Relaxed structures: Au5Sn

In Au5Sn, every Sn atom was replaced by Pd or Sb. Each began in the structure of Au5Sn, and the atoms and the lattice relaxed within its symmetry.

Au5Pd (R32), relaxed in LDA (GPAW):
{"group": "R32", "cell": {"a": 4.895, "c": 14.248}, "sites": [["Au", "6c", 0, 0, 0.3336], ["Au", "9e", 0, 0.6646, 0.5], ["Pd", "3a", 0, 0, 0]]}

Au5Sb (R32), relaxed in LDA (GPAW):
{"group": "R32", "cell": {"a": 5.181, "c": 13.871}, "sites": [["Au", "6c", 0, 0, 0.329], ["Au", "9e", 0, 0.6771, 0.5], ["Sb", "3a", 0, 0, 0]]}
